Relaxed structures: GeSb2Se2Te2

In a sheet of GeSb2Se2Te2, every Sb atom was replaced by Sc or Bi. Each began in the structure of GeSb2Se2Te2, and the atoms and the in-plane lattice relaxed within its symmetry.

A sheet of GeSc2Se2Te2, relaxed in rVV10:
7
Lattice="4.0127 0 0 -2.0063 3.4751 0 0 0 23.9773" pbc="T T F"
Te 0 0 6.751
Sc 2.006 1.158 8.375
Te 0 2.317 10.35
Sc 0 0 12.331
Se 2.006 1.158 13.63
Ge 0 2.317 16.376
Se 0 0 17.695

A sheet of GeBi2Se2Te2, relaxed in rVV10:
7
Lattice="4.2508 0 0 -2.1254 3.6813 0 0 0 24.8155" pbc="T T F"
Te 0 0 6.787
Bi 2.125 1.227 8.632
Te 0 2.454 10.819
Bi 0 0 12.992
Se 2.125 1.227 14.571
Ge 0 2.454 16.791
Se 0 0 17.97
